Relaxed structures: YSi2

In YSi2, one Si atom in 20 was replaced by Pb or Bi. All runs used one cell of 30 atoms, in which the atoms and the lattice relaxed.

Pb substituting for Si in YSi2 (I41/amd), 1 in 20, relaxed in r2SCAN (VASP):
30
Lattice="-7.9047 -3.9892 0 3.9527 -7.9791 0 -1.976 -5.9841 7.5534" pbc="T T T"
Y -2.017 -10.011 0.101
Y -2.023 -5.934 0.111
Y 2.017 -5.946 0.101
Y -1.929 -2.045 0.111
Si -3.964 -11.951 1.235
Si -3.94 -7.996 1.235
Si -3.972 -3.957 1.224
Si 0.02 -4.022 1.224
Si 0 -7.979 1.492
Si -7.885 -5.985 2.433
Si -3.971 -5.983 2.433
Si -3.952 -9.974 2.549
Si 0.008 -10.012 2.609
Si -0.008 -5.946 2.609
Y -1.985 -11.955 3.669
Y -5.92 -7.992 3.669
Y -1.976 -3.989 3.688
Y -5.949 -11.937 3.787
Y -1.955 -8.01 3.787
Si -4.128 -13.961 4.792
Si -3.776 -5.986 4.792
Si -3.952 -9.974 5.01
Si -0.008 -10.009 5.05
Si -7.896 -9.938 5.05
Pb -1.976 -13.963 6.294
Si -5.911 -9.95 6.337
Si -1.993 -9.997 6.337
Si -5.922 -13.968 6.356
Si -1.982 -5.979 6.356
Y -7.904 -11.968 7.529

Pb substituting for Si in YSi2 (I41/amd), 1 in 20, relaxed in PBEsol (VASP):
30
Lattice="-7.8281 -3.9212 0 3.9167 -7.8477 0 -1.9557 -5.8844 7.5587" pbc="T T T"
Y -1.996 -9.841 0.107
Y 2 -5.853 0.107
Y -2.003 -5.838 0.11
Y -1.909 -2.008 0.11
Si -3.921 -11.752 1.226
Si -3.903 -7.862 1.226
Si 0.022 -3.957 1.207
Si -3.935 -3.889 1.207
Si 0.002 -7.847 1.454
Si -7.808 -5.887 2.452
Si -3.933 -5.879 2.452
Si -3.912 -9.807 2.571
Si 0.009 -9.844 2.623
Si -0.005 -5.849 2.623
Y -1.963 -11.76 3.674
Y -5.861 -7.854 3.674
Y -1.956 -3.923 3.684
Y -5.892 -11.74 3.787
Y -1.932 -7.875 3.787
Si -4.079 -13.731 4.805
Si -3.744 -5.883 4.805
Si -3.912 -9.807 5.011
Si -7.825 -9.766 5.05
Si 0.001 -9.848 5.05
Pb -1.954 -13.731 6.297
Si -5.856 -9.779 6.34
Si -1.968 -9.835 6.34
Si -5.857 -13.736 6.365
Si -1.967 -5.878 6.365
Y -7.826 -11.768 7.532

Bi substituting for Si in YSi2 (I41/amd), 1 in 20, relaxed in r2SCAN (VASP):
30
Lattice="-7.8796 -3.9857 0 3.9363 -7.9644 0 -1.9717 -5.975 7.6437" pbc="T T T"
Y -2.019 -9.992 0.131
Y -2.015 -5.921 0.139
Y 2.013 -5.939 0.131
Y -1.927 -2.046 0.139
Si -3.951 -11.922 1.237
Si -3.934 -7.995 1.237
Si 0.022 -4.025 1.235
Si -3.964 -3.942 1.235
Si -0.003 -7.966 1.557
Si -7.861 -5.975 2.424
Si -3.961 -5.978 2.424
Si -3.943 -9.959 2.589
Si 0.007 -10.002 2.668
Si -0.012 -5.929 2.668
Y -1.982 -11.953 3.688
Y -5.904 -7.965 3.688
Y -1.971 -3.984 3.731
Y -5.929 -11.904 3.852
Y -1.956 -8.013 3.852
Si -4.119 -13.935 4.769
Si -3.766 -5.982 4.769
Si -3.943 -9.959 5.077
Si -0.01 -10.008 5.13
Si -7.875 -9.91 5.13
Si -5.879 -13.949 6.421
Bi -1.974 -13.941 6.386
Si -1.992 -9.985 6.428
Si -5.893 -9.933 6.428
Si -2.006 -5.968 6.421
Y -7.882 -11.951 7.607

Bi substituting for Si in YSi2 (I41/amd), 1 in 20, relaxed in PBEsol (VASP):
30
Lattice="-7.7991 -3.9173 0 3.9002 -7.836 0 -1.9494 -5.8767 7.6487" pbc="T T T"
Y -1.993 -9.826 0.134
Y -1.992 -5.825 0.139
Y 1.994 -5.845 0.134
Y -1.907 -2.011 0.139
Si -3.906 -11.727 1.229
Si -3.892 -7.862 1.229
Si 0.026 -3.961 1.218
Si -3.925 -3.875 1.218
Si 0.001 -7.836 1.518
Si -7.78 -5.878 2.446
Si -3.918 -5.875 2.446
Si -3.899 -9.794 2.609
Si 0.008 -9.838 2.68
Si -0.007 -5.833 2.68
Y -1.958 -11.758 3.696
Y -5.84 -7.83 3.696
Y -1.95 -3.918 3.716
Y -5.87 -11.71 3.85
Y -1.928 -7.878 3.85
Si -4.068 -13.711 4.788
Si -3.73 -5.878 4.788
Si -3.899 -9.794 5.075
Si 0.003 -9.849 5.129
Si -7.801 -9.74 5.129
Si -5.809 -13.719 6.432
Bi -1.949 -13.712 6.387
Si -5.832 -9.766 6.428
Si -1.966 -9.823 6.428
Si -1.989 -5.869 6.432
Y -7.799 -11.753 7.611
